Relaxed structures: KLaC2O6

Films of KLaC2O6 with (010) faces were cut to different thicknesses. Each has the bulk's composition, and bare surfaces. Indices refer to the conventional cell of the ordered crystal (Cm). The in-plane lattice was held at the bulk's, and all atoms relaxed.

The (010) surface of KLaC2O6 (Cm), 5.2 Å film, relaxed in PBEsol (VASP):
20
Lattice="8.3369 -0.0001 0 -1.4993 6.1875 0 0 0 17.8471" pbc="T T F"
O -0.704 5.549 6.34
O 0.846 1.587 6.769
O 5.868 2.1 7.014
C 1.025 0.352 7.115
K 3.3 2.324 7.592
La -0.6 3.418 7.562
C 5.924 1.184 7.951
O 5.014 0.343 8.137
O 1.499 0.092 8.329
O 7.005 1.256 8.719
O 6.255 4.35 9.128
O 0.749 3.185 9.518
O 4.265 3.437 9.71
C 5.175 4.278 9.896
La 0.149 0.324 10.285
K 2.551 5.417 10.255
C 0.275 3.446 10.732
O 5.118 5.194 10.833
O 0.097 4.68 11.078
O 0.045 2.455 11.507

The (010) surface of KLaC2O6 (Cm), 7.8 Å film, relaxed in PBEsol (VASP):
30
Lattice="8.3369 -0.0001 0 -1.4993 6.1875 0 0 0 20.4376" pbc="T T F"
O -0.622 5.414 6.488
O 5.727 2.261 6.813
O 0.761 1.424 7.064
C 0.951 0.183 7.34
K 3.62 3.835 7.395
O 4.724 0.37 7.596
C 5.622 1.244 7.618
La -0.612 3.299 7.763
O 6.586 1.198 8.551
O -0.292 6.019 8.6
O 1.588 3.782 9.083
O 5.784 4.166 9.108
La 7.849 0.164 10.219
K 3.547 0.262 10.219
O -0.019 2.727 10.219
O 4.403 2.757 10.219
C 1.123 3.44 10.219
C 5.293 3.623 10.219
O 5.784 4.166 11.33
O 1.588 3.782 11.354
O -0.292 6.019 11.838
O 6.586 1.198 11.886
La -0.612 3.299 12.674
O 4.724 0.37 12.841
C 5.622 1.244 12.82
K 3.62 3.835 13.042
C 0.951 0.183 13.098
O 0.761 1.424 13.373
O 5.727 2.261 13.625
O -0.622 5.414 13.95

The (010) surface of KLaC2O6 (Cm), 10.4 Å film, relaxed in PBEsol (VASP):
40
Lattice="8.3369 -0.0001 0 -1.4993 6.1875 0 0 0 23.028" pbc="T T F"
O -0.526 5.409 6.703
O 0.804 1.475 6.888
O 5.705 2.07 6.857
C 1.021 0.304 7.391
K 3.473 3.616 7.408
O 4.848 0.116 7.637
C 5.687 1.044 7.666
La -0.678 3.191 7.692
O 6.654 1.073 8.596
O 1.279 0.217 8.682
O 5.874 4.29 9.031
O 1.358 3.873 9.141
O 4.301 2.908 9.897
C 5.205 3.754 10.039
K 3.761 0.3 10.125
O -0.264 2.754 10.19
C 0.732 3.643 10.222
La 8.016 0.225 10.345
O 5.535 4.253 11.225
O 0.91 4.27 11.33
O 1.659 1.176 11.698
O 6.285 1.159 11.803
La 7.266 3.319 12.683
C 1.482 0.55 12.806
O -1.013 5.848 12.838
K 3.011 3.393 12.903
C 5.954 0.66 12.989
O 3.551 6.002 13.131
O 2.108 0.779 13.887
O 6.623 1.196 13.997
O 0.529 3.311 14.346
O 5.904 4.167 14.432
La 0.071 0.097 15.336
O 4.098 3.21 15.391
C 4.938 4.138 15.362
K 4.222 0.522 15.62
C 0.271 3.398 15.637
O 0.054 4.568 16.14
O 4.956 5.163 16.171
O 0.223 2.315 16.325
